Crystal record: TeSeO4 (P-1)

This crystal was modelled from TeSeO4 (Pmmn) by rearranging the Se and Te atoms into a pattern of space group P-1.

rev-vdW-DF2: plane-wave DFT (VASP), gave the structure
HSE06+D3(BJ): hybrid DFT (VASP), at the rev-vdW-DF2 geometry

Computing times, on virtual CPUs of a shared Intel Xeon server
Method | k-points | One run
rev-vdW-DF2 (VASP) | 4×4×4 | 2.5 min on 16 CPUs
r2SCAN+D3(BJ) (VASP) | 4×4×4 | 6.1 min on 8 CPUs
TM (VASP) | 4×4×4 | 6.2 min on 8 CPUs
B1WC (VASP) | 2×2×2 | 4.9 min on 16 CPUs
HSE06+D3(BJ) (VASP) | 2×2×2 | 7.6 min on 16 CPUs
One run is the wall time to compute the 24-atom cell from scratch, at fixed geometry with those k-points, plus any analysis of its bands, orbitals and charges, which differs between methods.

Spin-orbit coupling is left out of the properties listed below, though the crystal holds Te.

data_TeSeO4
_symmetry_space_group_name_H-M 'P-1'
_symmetry_Int_Tables_number 2
_cell_length_a 7.726
_cell_length_b 7.822
_cell_length_c 7.845
_cell_angle_alpha 61.78
_cell_angle_beta 78.64
_cell_angle_gamma 62.72
loop_
_atom_site_label
_atom_site_fract_x
_atom_site_fract_y
_atom_site_fract_z
O1 0.221 0.0163 0.5866
O2 0.2713 0.4828 0.5738
O3 0.7156 0.2139 0.0376
O4 0.7333 0.67 0.0465
O5 0.4618 0.3483 0.2766
O6 0.5506 0.0813 0.7691
O7 0.0805 0.0904 0.1794
O8 0.0687 0.5643 0.2605
Se1 0.741 0.2326 0.2452
Te1 0.2334 0.2384 0.7691
Se2 0.2506 0.1543 0.2128
Te2 0.2807 0.623 0.2703

Property | rev-vdW-DF2 | HSE06+D3(BJ)
Band gap (eV) | 2.65 | 3.82
Formation energy (eV/atom) | −0.951 | n/a
Volume per atom (Å³) | 15.46 | n/a

In rev-vdW-DF2 the gap is nearly direct in this ordered cell; the valence edge is mainly O p; the conduction edge is mainly Te p and O p. The machine-learned potential MACE-MPA-0+D3(BJ) has no result, as it relaxes the crystal to another structure.